Tetragonal Zr4Pd4In2BiSb from first principles

This crystal was derived from Zr2Pd2InSb (I-42d) by replacing 50% of the Sb by Bi in an ordered pattern.

Structure relaxed by HSE06 in the program VASP. Also run on that structure: the hybrid PBE0 (VASP). Relaxed separately: r2SCAN (VASP) and the machine-learned potential PET-OMAD-S.

Computing times, on virtual CPUs of a shared Intel Xeon server
Method | k-points | One run
HSE06 (VASP) | 3×3×3 | 27 min on 16 CPUs
r2SCAN (VASP) | 6×6×6 | 2.8 min on 12 CPUs
LAK (VASP) | 6×6×6 | 9.6 min on 4 CPUs
TASK (VASP) | 6×6×6 | 29 min on 4 CPUs
PBE0 (VASP) | 3×3×3 | 16 min on 16 CPUs
PET-OMAD-S | n/a | under 1 s on 1 CPU
One run is the wall time to compute the 12-atom cell from scratch, at fixed geometry with those k-points, plus any analysis of its bands, orbitals and charges, which differs between methods. Semilocal runs correct the energies, forces and stresses of HSE06 (VASP) for a coarse k-mesh, and a single run's time leaves them out.

Spin-orbit coupling is left out of the properties listed below, though the crystal holds Bi and Sb. PBE0 is a global hybrid on PBE. PBE0 typically makes a semiconductor's gap 0.5 eV too wide. The HSE06 k-mesh is coarse, which can put its gap about 0.05 eV off.

data_Zr4Pd4In2BiSb
_symmetry_space_group_name_H-M 'I-4'
_symmetry_Int_Tables_number 82
_cell_length_a 6.361
_cell_length_b 6.361
_cell_length_c 12.778
_cell_angle_alpha 90
_cell_angle_beta 90
_cell_angle_gamma 90
loop_
_atom_site_label
_atom_site_fract_x
_atom_site_fract_y
_atom_site_fract_z
Zr1 0 0.5 0.005
Zr2 0 0 0.2453
Pd1 0.2454 0.2466 0.377
In1 0 0.5 0.25
In2 0 0 0
Bi1 0.5 0 0.25
Sb1 0 0 0.5

Property | Method and value
Band gap (eV) | HSE06 gives 0.63, r2SCAN gives 0.54, PBE0 gives 1.23
Formation energy (eV/atom) | HSE06 gives −0.857, r2SCAN gives −0.772, PET-OMAD-S gives −0.682
Volume per atom (Å³) | HSE06 gives 21.54, r2SCAN gives 21.79, PET-OMAD-S gives 21.21
Bulk modulus (GPa) | PET-OMAD-S gives 118
Harmonic-mean hole mass (m_e) | HSE06 gives 0.53, r2SCAN gives 0.59

In HSE06 the gap is direct; the valence edge is mainly Zr d and Pd p; the conduction edge is mainly Zr d and Pd d.

At 0 K, PET-OMAD-S finds no imaginary vibration at the zone centre.